Crystal record: Zr3C2S (P63/mmc)

The starting structure is a calculated one from the Open Quantum Materials Database.

Structure relaxed by r2SCAN in our DFT code. Relaxed separately: PBEsol (our DFT code) and the machine-learned potential MACE-MPA-0.

Computing times, on virtual CPUs of a shared AMD EPYC server
Method | k-points | One run
r2SCAN (our DFT code) | 11×11×2 | 48 s on 1 CPU
PBEsol (our DFT code) | 11×11×2 | 22 s on 1 CPU
OFR2 (VASP) | 11×11×2 | not given
revTPSS (VASP) | 11×11×2 | not given
HSE06 (our DFT code) | 10×10×2 | 38 s on 6 CPUs
MACE-MPA-0 | n/a | under 1 s on 1 CPU
One run is the wall time to compute the 12-atom cell from scratch, at fixed geometry with those k-points, plus any analysis of its bands, orbitals and charges, which differs between methods.

The formation energy's elemental references include diamond-cubic C and the S8 molecule. The resistivity is only the part that phonons cause in a perfect, ordered crystal, by the Boltzmann equation with harmonic phonons and no thermal expansion. In tests, half of 74 compounds measured 1.1 to 2 times r2SCAN's value, or 1.2 to 2.1 times PBEsol's, in part from their defects. A quarter measured more, carbides often several times as much, and a few about a third less than was computed. The mean over directions is the inverse of the mean conductivity, and is near a polycrystal's value.

The crystal is hexagonal (P63/mmc). Its primitive cell in POSCAR format:
Zr3C2S
1.0
3.41 0 0
-1.705 2.9531 0
0 0 17.5574
C S Zr
4 2 6
Direct
0.3333 0.6667 0.5795
0.6667 0.3333 0.4205
0.6667 0.3333 0.0795
0.3333 0.6667 0.9205
0 0 0.25
0 0 0.75
0 0 0
0 0 0.5
0.3333 0.6667 0.1444
0.6667 0.3333 0.8556
0.6667 0.3333 0.6444
0.3333 0.6667 0.3556

Method | Formation energy (eV/atom) | Volume per atom (Å³) | Resistivity from phonons at 300 K (mean over directions), in μΩ cm | Bulk modulus (GPa)
r2SCAN | −1.427 | 14.73 | 19.1 | n/a
PBEsol | −1.316 | 14.30 | 18.0 | 194
MACE-MPA-0 | −1.224 | 14.61 | n/a | 198

It has no band gap in r2SCAN, and the states at the Fermi level are mainly Zr d. It has none in HSE06 either.

At 0 K, r2SCAN finds no imaginary vibration in a supercell of 384 atoms.